Relaxed structures: AgCu6

Films of AgCu6 with (010) faces were cut to different thicknesses. Each has the bulk's composition, and bare surfaces. The in-plane lattice was held at the bulk's, and all atoms relaxed.

The (010) surface of AgCu6 (Immm), 3.5 Å film, relaxed in r2SCAN:
14
Lattice="18.7704 0 0 0 2.6462 0 0 0 14.7415" pbc="T T F"
Ag 9.385 1.323 6.178
Cu 6.6 1.323 6.509
Cu 12.17 1.323 6.509
Cu 4.006 1.323 6.609
Cu 14.764 1.323 6.609
Cu 1.375 1.323 6.734
Cu 17.396 1.323 6.734
Cu 8.011 0 8.008
Cu 10.76 0 8.008
Cu 5.379 0 8.133
Cu 13.392 0 8.133
Cu 2.785 0 8.233
Cu 15.985 0 8.233
Ag 0 0 8.563

The (010) surface of AgCu6 (Immm), 3.5 Å film, relaxed in PBEsol:
14
Lattice="18.5627 0 0 0 2.6276 0 0 0 14.7415" pbc="T T F"
Ag 9.281 1.314 6.19
Cu 6.533 1.314 6.498
Cu 12.029 1.314 6.498
Cu 3.958 1.314 6.602
Cu 14.604 1.314 6.602
Cu 1.354 1.314 6.72
Cu 17.209 1.314 6.72
Cu 7.927 0 8.022
Cu 10.635 0 8.022
Cu 5.323 0 8.14
Cu 13.24 0 8.14
Cu 2.748 0 8.243
Cu 15.815 0 8.243
Ag 0 0 8.551

The (010) surface of AgCu6 (Immm), 5.2 Å film, relaxed in r2SCAN:
21
Lattice="18.7704 0 0 0 2.6462 0 0 0 16.4831" pbc="T T F"
Ag 9.385 1.323 6.38
Cu 1.576 1.323 6.567
Cu 4.107 1.323 6.585
Cu 6.659 1.323 6.599
Cu 12.112 1.323 6.599
Cu 14.664 1.323 6.585
Cu 17.194 1.323 6.567
Ag 0 0 8.242
Cu 2.812 0 8.242
Cu 5.384 0 8.242
Cu 7.984 0 8.242
Cu 10.787 0 8.242
Cu 13.387 0 8.242
Cu 15.958 0 8.242
Cu 1.576 1.323 9.916
Cu 4.107 1.323 9.898
Cu 6.659 1.323 9.884
Cu 12.112 1.323 9.884
Cu 14.664 1.323 9.898
Cu 17.194 1.323 9.916
Ag 9.385 1.323 10.103

The (010) surface of AgCu6 (Immm), 5.2 Å film, relaxed in PBEsol:
21
Lattice="18.5627 0 0 0 2.6276 0 0 0 16.4831" pbc="T T F"
Ag 9.281 1.314 6.386
Cu 1.516 1.314 6.541
Cu 17.046 1.314 6.541
Cu 4.036 1.314 6.579
Cu 6.58 1.314 6.595
Cu 11.983 1.314 6.595
Cu 14.526 1.314 6.579
Ag 0 0 8.242
Cu 2.748 0 8.242
Cu 5.308 0 8.242
Cu 7.899 0 8.242
Cu 10.663 0 8.242
Cu 13.255 0 8.242
Cu 15.815 0 8.242
Cu 1.516 1.314 9.942
Cu 4.036 1.314 9.904
Cu 6.58 1.314 9.888
Cu 11.983 1.314 9.888
Cu 14.526 1.314 9.904
Cu 17.046 1.314 9.942
Ag 9.281 1.314 10.097

The (010) surface of AgCu6 (Immm), 7.0 Å film, relaxed in r2SCAN:
28
Lattice="18.7704 0 0 0 2.6462 0 0 0 18.2246" pbc="T T F"
Cu 1.759 1.323 6.372
Cu 17.011 1.323 6.372
Ag 9.385 1.323 6.508
Cu 4.205 1.323 6.612
Cu 14.566 1.323 6.612
Cu 6.726 1.323 6.727
Cu 12.045 1.323 6.727
Ag 0 0 7.855
Cu 2.773 0 8.165
Cu 15.997 0 8.165
Cu 5.4 0 8.311
Cu 13.371 0 8.311
Cu 8.009 0 8.405
Cu 10.761 0 8.405
Cu 1.376 1.323 9.82
Cu 17.394 1.323 9.82
Cu 3.986 1.323 9.913
Cu 14.785 1.323 9.913
Cu 6.612 1.323 10.059
Cu 12.158 1.323 10.059
Ag 9.385 1.323 10.369
Cu 2.659 0 11.498
Cu 16.111 0 11.498
Cu 5.181 0 11.613
Cu 13.59 0 11.613
Ag 0 0 11.717
Cu 7.626 0 11.853
Cu 11.144 0 11.853

The (010) surface of AgCu6 (Immm), 7.0 Å film, relaxed in PBEsol:
28
Lattice="18.5627 0 0 0 2.6276 0 0 0 18.2246" pbc="T T F"
Cu 1.685 1.314 6.394
Cu 16.878 1.314 6.394
Ag 9.281 1.314 6.481
Cu 4.129 1.314 6.601
Cu 14.434 1.314 6.601
Cu 6.636 1.314 6.689
Cu 11.927 1.314 6.689
Ag 0 0 7.929
Cu 2.732 0 8.183
Cu 15.831 0 8.183
Cu 5.331 0 8.298
Cu 13.231 0 8.298
Cu 7.917 0 8.363
Cu 10.645 0 8.363
Cu 1.364 1.314 9.861
Cu 3.95 1.314 9.926
Cu 14.613 1.314 9.926
Cu 17.199 1.314 9.861
Cu 6.549 1.314 10.042
Cu 12.013 1.314 10.042
Ag 9.281 1.314 10.295
Cu 2.645 0 11.536
Cu 15.917 0 11.536
Cu 5.153 0 11.624
Cu 13.41 0 11.624
Ag 0 0 11.744
Cu 7.597 0 11.83
Cu 10.966 0 11.83

The (010) surface of AgCu6 (Immm), 8.7 Å film, relaxed in r2SCAN:
35
Lattice="18.7704 0 0 0 2.6462 0 0 0 19.9662" pbc="T T F"
Ag 9.385 1.323 6.382
Cu 1.613 1.323 6.528
Cu 17.158 1.323 6.528
Cu 4.092 1.323 6.607
Cu 6.607 1.323 6.571
Cu 12.163 1.323 6.571
Cu 14.678 1.323 6.607
Ag 0 0 8.151
Cu 7.91 0 8.185
Cu 10.861 0 8.185
Cu 2.781 0 8.257
Cu 5.365 0 8.265
Cu 13.405 0 8.265
Cu 15.989 0 8.257
Cu 1.497 1.323 9.983
Cu 4.069 1.323 9.983
Cu 6.666 1.323 9.983
Ag 9.385 1.323 9.983
Cu 12.105 1.323 9.983
Cu 14.702 1.323 9.983
Cu 17.273 1.323 9.983
Cu 2.781 0 11.71
Cu 5.365 0 11.701
Cu 13.405 0 11.701
Cu 15.989 0 11.71
Ag 0 0 11.815
Cu 7.91 0 11.781
Cu 10.861 0 11.781
Cu 1.613 1.323 13.438
Cu 4.092 1.323 13.359
Cu 6.607 1.323 13.395
Cu 12.163 1.323 13.395
Cu 14.678 1.323 13.359
Cu 17.158 1.323 13.438
Ag 9.385 1.323 13.584

The (010) surface of AgCu6 (Immm), 8.7 Å film, relaxed in PBEsol:
35
Lattice="18.5627 0 0 0 2.6276 0 0 0 19.9662" pbc="T T F"
Ag 9.281 1.314 6.381
Cu 1.556 1.314 6.518
Cu 17.007 1.314 6.518
Cu 4.036 1.314 6.596
Cu 6.542 1.314 6.566
Cu 12.02 1.314 6.566
Cu 14.527 1.314 6.596
Ag 0 0 8.17
Cu 2.739 0 8.248
Cu 7.838 0 8.186
Cu 10.725 0 8.186
Cu 15.824 0 8.248
Cu 5.303 0 8.261
Cu 13.26 0 8.261
Cu 1.473 1.314 9.983
Cu 4.017 1.314 9.983
Cu 6.592 1.314 9.983
Ag 9.281 1.314 9.983
Cu 11.971 1.314 9.983
Cu 14.545 1.314 9.983
Cu 17.09 1.314 9.983
Cu 2.739 0 11.718
Cu 5.303 0 11.705
Cu 13.26 0 11.705
Cu 15.824 0 11.718
Ag 0 0 11.796
Cu 7.838 0 11.78
Cu 10.725 0 11.78
Cu 1.556 1.314 13.448
Cu 4.036 1.314 13.37
Cu 6.542 1.314 13.4
Cu 12.02 1.314 13.4
Cu 14.527 1.314 13.37
Cu 17.007 1.314 13.448
Ag 9.281 1.314 13.585
